Relaxed structures: W3Al

In W3Al, every W atom was replaced by V, Zr or Ta. Each began in the structure of W3Al, and the atoms and the lattice relaxed within its symmetry.

Ta3Al (Pm-3n), held on the lattice of W3Al, relaxed in PBEsol:
{"group": "Pm-3n", "cell": {"a": 4.954}, "sites": [["Al", "2a", 0, 0, 0], ["Ta", "6c", 0, 0.5, 0.25]]}
